Relaxed structures: Pt3In2

Films of Pt3In2 with (0001) faces were cut to different thicknesses. Each has the bulk's composition, and bare surfaces. The in-plane lattice was held at the bulk's, and all atoms relaxed.

Pt3In2 (P63/mmc), relaxed in PBEsol (Quantum ESPRESSO):
{"group": "P6_3/mmc", "cell": {"a": 5.576, "c": 13.695}, "sites": [["In", "2b", 0, 0, 0.25], ["In", "2c", "1/3", "2/3", 0.25], ["In", "4f", "1/3", "2/3", 0.585], ["Pt", "12k", 0.1659, 0.3318, 0.0892]]}

The (0001) surface of Pt3In2 (P63/mmc), 6.9 Å film, relaxed in PBEsol (Quantum ESPRESSO):
10
Lattice="5.5764 0 0 -2.7882 4.8293 0 0 0 17.5378" pbc="T T F"
In 0 3.22 6.433
Pt 1.394 0.805 6.631
Pt 4.182 0.805 6.631
Pt 2.788 3.22 6.631
In 0 0 8.769
In 2.788 1.61 8.769
Pt 1.394 0.805 10.907
Pt 4.182 0.805 10.907
Pt 2.788 3.22 10.907
In 0 3.22 11.105

The (0001) surface of Pt3In2 (P63/mmc), 13.7 Å film, relaxed in PBEsol (Quantum ESPRESSO):
20
Lattice="5.5764 0 0 -2.7882 4.8293 0 0 0 24.4019" pbc="T T F"
In 0 3.22 6.399
Pt 1.393 0.804 6.627
Pt 4.184 0.804 6.627
Pt 2.788 3.221 6.627
In 0 0 8.774
In 2.788 1.61 8.784
Pt 1.386 0.8 10.966
Pt 4.191 0.8 10.966
In 0 3.22 11.039
Pt 2.788 3.229 10.966
Pt 0 1.6 13.435
In 2.788 1.61 13.363
Pt -1.402 4.029 13.435
Pt 1.402 4.029 13.435
In 0 0 15.628
In 0 3.22 15.618
Pt 0 1.608 17.774
Pt -1.395 4.025 17.774
Pt 1.395 4.025 17.774
In 2.788 1.61 18.003

The (0001) surface of Pt3In2 (P63/mmc), 20.6 Å film, relaxed in PBEsol (Quantum ESPRESSO):
30
Lattice="5.5764 0 0 -2.7882 4.8293 0 0 0 31.266" pbc="T T F"
In 0 3.22 6.378
Pt 1.394 0.805 6.623
Pt 4.183 0.805 6.623
Pt 2.788 3.22 6.623
In 0 0 8.769
In 2.788 1.61 8.787
Pt 1.383 0.798 10.973
Pt 4.194 0.798 10.973
In 0 3.22 11.05
Pt 2.788 3.233 10.973
Pt 0 1.602 13.431
In 2.788 1.61 13.361
Pt -1.401 4.028 13.431
Pt 1.401 4.028 13.431
In 0 0 15.633
In 0 3.22 15.633
Pt 0 1.602 17.835
Pt -1.401 4.028 17.835
Pt 1.401 4.028 17.835
In 2.788 1.61 17.905
In 0 3.22 20.216
Pt 1.383 0.798 20.293
Pt 4.194 0.798 20.293
Pt 2.788 3.233 20.293
In 0 0 22.497
In 2.788 1.61 22.479
Pt 1.394 0.805 24.643
Pt 4.183 0.805 24.643
Pt 2.788 3.22 24.643
In 0 3.22 24.888
